RuCoBr6 (P-31m)

This crystal was derived from RuIrBr6 (P-31m; itself made from RuBr3 by substitution) by replacing Ir by Co.

Method
Structure relaxed by PBE+D3(BJ) in the program VASP. Also run on that structure: r2SCAN+rVV10 (VASP).

Computing times, on virtual CPUs of a shared server
Method | k-points | One run
PBE+D3(BJ) (VASP) | 7×7×7 | 5.5 min on 2 CPUs
r2SCAN+rVV10 (VASP) | 7×7×7 | 32 min on 4 CPUs
One run is the wall time to compute the 8-atom cell from scratch, at fixed geometry with those k-points, plus any analysis of its bands, orbitals and charges, which differs between methods.

The density of states is a broadened average over interpolated bands, and can be 20% or more from the value at the Fermi level itself. The orbitals' densities at the program's own Fermi level add up to more than the PBE+D3(BJ) density of states. Two such values in three are over 10% too low, and some by half. PBE+D3(BJ) often misses the gap of magnetic compounds like this one. The formation energy's elemental references include the Br2 molecule. The spins were started parallel, and another order may lie lower.

Structure
data_RuCoBr6
_symmetry_space_group_name_H-M 'P-31m'
_symmetry_Int_Tables_number 162
_cell_length_a 6.371
_cell_length_b 6.371
_cell_length_c 5.878
_cell_angle_alpha 90
_cell_angle_beta 90
_cell_angle_gamma 120
loop_
_atom_site_label
_atom_site_fract_x
_atom_site_fract_y
_atom_site_fract_z
Br1 0 0.3081 0.2605
Ru1 0 0 0
Co1 0 0 0.5

Properties
Property | PBE+D3(BJ) | r2SCAN+rVV10
Formation energy (eV/atom) | −0.515 | n/a
Spin moment per atom (μB) | 0.13 | 0.57
Volume per atom (Å³) | 25.83 | n/a
Density of states at E_F (states/eV per atom) | 0.47 | 0.75

It has no band gap in PBE+D3(BJ), and the states at the Fermi level are mainly Ru d, Br p and Co d.